Relaxed structures: LaRh2P2

One point defect at a time was put into LaRh2P2: Rh vacancy (5-fold site); La vacancy. The perfect cell has 40 atoms. Its lattice was held, and the atoms relaxed.

LaRh2P2 (P4/nmm), relaxed in r2SCAN:
{"group": "P4/nmm", "origin": 2, "cell": {"a": 4.199, "c": 9.615}, "sites": [["La", "2c", 0.25, 0.25, 0.2576], ["P", "2b", 0.25, 0.75, 0.5], ["P", "2c", 0.25, 0.25, 0.8631], ["Rh", "2a", 0.25, 0.75, 0], ["Rh", "2c", 0.25, 0.25, 0.6097]]}

A neutral Rh vacancy (5-fold site) in LaRh2P2 (P4/nmm), 40-atom cell, relaxed in r2SCAN:
{"group": "I4mm", "cell": {"a": 8.398, "c": 19.229}, "sites": [["La", "2a", 0, 0, 0.1229], ["La", "2a", 0, 0, 0.6203], ["La", "4b", 0, 0.5, 0.121], ["La", "8c", 0.2454, 0.2454, 0.8809], ["P", "2a", 0, 0, 0.3205], ["P", "2a", 0, 0, 0.8098], ["P", "4b", 0, 0.5, 0.3184], ["P", "8c", 0.2479, 0.2479, 0.1816], ["P", "8d", 0, 0.2508, 0.4999], ["P", "8d", 0, 0.2524, 0.9994], ["Rh", "2a", 0, 0, 0.4456], ["Rh", "4b", 0, 0.5, 0.4445], ["Rh", "8c", 0.2473, 0.2473, 0.0552], ["Rh", "8d", 0, 0.2506, 0.2508], ["Rh", "8d", 0, 0.2509, 0.7494]]}

A neutral Rh vacancy (5-fold site) in LaRh2P2 (P4/nmm), 40-atom cell, relaxed in PBEsol (doubtful: it relaxed to a cell whose proportions differ from the given one's by over 8%):
{"group": "Fmm2", "cell": {"a": 11.738, "b": 11.741, "c": 19.132}, "sites": [["La", "4a", 0, 0, 0.3797], ["La", "4a", 0, 0, 0.8765], ["La", "8b", 0.25, 0.25, 0.3793], ["La", "8c", 0, 0.2459, 0.1193], ["La", "8d", 0.2458, 0, 0.1193], ["P", "4a", 0, 0, 0.188], ["P", "4a", 0, 0, 0.6795], ["P", "8b", 0.25, 0.25, 0.1815], ["P", "8c", 0, 0.2482, 0.8186], ["P", "8d", 0.2482, 0, 0.8186], ["P", "16e", 0.1238, 0.1238, 0.0016], ["P", "16e", 0.1255, 0.1255, 0.4998], ["Rh", "4a", 0, 0, 0.5552], ["Rh", "8b", 0.25, 0.25, 0.0563], ["Rh", "8c", 0, 0.2473, 0.9439], ["Rh", "8d", 0.2473, 0, 0.9439], ["Rh", "16e", 0.1253, 0.1253, 0.7491], ["Rh", "16e", 0.1255, 0.1255, 0.2504]]}

A neutral La vacancy in LaRh2P2 (P4/nmm), 40-atom cell, relaxed in r2SCAN:
{"group": "I4mm", "cell": {"a": 8.398, "c": 19.229}, "sites": [["La", "2a", 0, 0, 0.6213], ["La", "4b", 0, 0.5, 0.1201], ["La", "8c", 0.2495, 0.2495, 0.88], ["P", "2a", 0, 0, 0.3176], ["P", "2a", 0, 0, 0.8168], ["P", "4b", 0, 0.5, 0.3159], ["P", "8c", 0.2498, 0.2498, 0.6825], ["P", "8d", 0, 0.246, 0.0012], ["P", "8d", 0, 0.2513, 0.5009], ["Rh", "2a", 0, 0, 0.4465], ["Rh", "2a", 0, 0, 0.9417], ["Rh", "4b", 0, 0.5, 0.4445], ["Rh", "8c", 0.2487, 0.2487, 0.056], ["Rh", "8d", 0, 0.2465, 0.2486], ["Rh", "8d", 0, 0.2522, 0.7494]]}

A neutral La vacancy in LaRh2P2 (P4/nmm), 40-atom cell, relaxed in PBEsol (doubtful: it relaxed to a cell whose proportions differ from the given one's by over 8%):
{"group": "Fmm2", "cell": {"a": 11.738, "b": 11.741, "c": 19.132}, "sites": [["La", "4a", 0, 0, 0.3786], ["La", "8b", 0.25, 0.25, 0.3797], ["La", "8c", 0, 0.2495, 0.1202], ["La", "8d", 0.2495, 0, 0.1202], ["P", "4a", 0, 0, 0.1834], ["P", "4a", 0, 0, 0.6816], ["P", "8b", 0.25, 0.25, 0.1836], ["P", "8c", 0, 0.2496, 0.3177], ["P", "8d", 0.2497, 0, 0.3177], ["P", "16e", 0.1231, 0.1231, 0.9992], ["P", "16e", 0.1258, 0.1258, 0.4989], ["Rh", "4a", 0, 0, 0.0598], ["Rh", "4a", 0, 0, 0.5542], ["Rh", "8b", 0.25, 0.25, 0.0568], ["Rh", "8c", 0, 0.2484, 0.9429], ["Rh", "8d", 0.2484, 0, 0.9429], ["Rh", "16e", 0.1234, 0.1234, 0.7512], ["Rh", "16e", 0.1259, 0.1259, 0.2506]]}
